Crystal record: Hf2ZrNbSi4 (Pmm2)

Hf2ZrNbSi4 was built from Hf2ZrTiSi4 (Pmm2; itself made from TiSi by substitution) by replacing Ti by Nb.

PBEsol: plane-wave DFT, gave the structure
PET-MAD-S 1.6: machine-learned potential, relaxed for itself

Computing times, on virtual CPUs of a shared Intel Xeon (Granite Rapids) server
Method | k-points | One run
PBEsol | 10×5×8 | 3.1 min on 1 CPU
PET-MAD-S 1.6 | n/a | under 1 s on 1 CPU
One run is the wall time to compute the 8-atom cell from scratch, at fixed geometry with those k-points, plus any analysis of its bands, orbitals and charges, which differs between methods.

A machine-learned potential finds that this structure, once disturbed, distorts and gains at least 332 meV per atom. The density of states is a broadened average over interpolated bands, and can be 20% or more from the value at the Fermi level itself.

Property | Method and value
Formation energy (eV/atom) | PBEsol gives −0.523, PET-MAD-S 1.6 gives −0.464
Volume per atom (Å³) | PBEsol gives 16.89, PET-MAD-S 1.6 gives 17.38
Density of states at E_F (states/eV per atom) | PBEsol gives 0.48

It has no band gap in PBEsol.

At 0 K, PET-MAD-S 1.6 finds it unstable, with imaginary vibration at the zone centre (down to 49i cm⁻¹).

The crystal is orthorhombic (Pmm2). Its primitive cell in POSCAR format:
Hf2ZrNbSi4
1.0
3.766 0 0
0 7.5 0
0 0 4.7834
Si Nb Zr Hf
4 1 1 2
Direct
0 0.7484 0.592
0 0.2516 0.592
0.5 0.2445 0.0181
0.5 0.7555 0.0181
0 0 0.0057
0.5 0 0.4997
0 0.5 0.0931
0.5 0.5 0.5873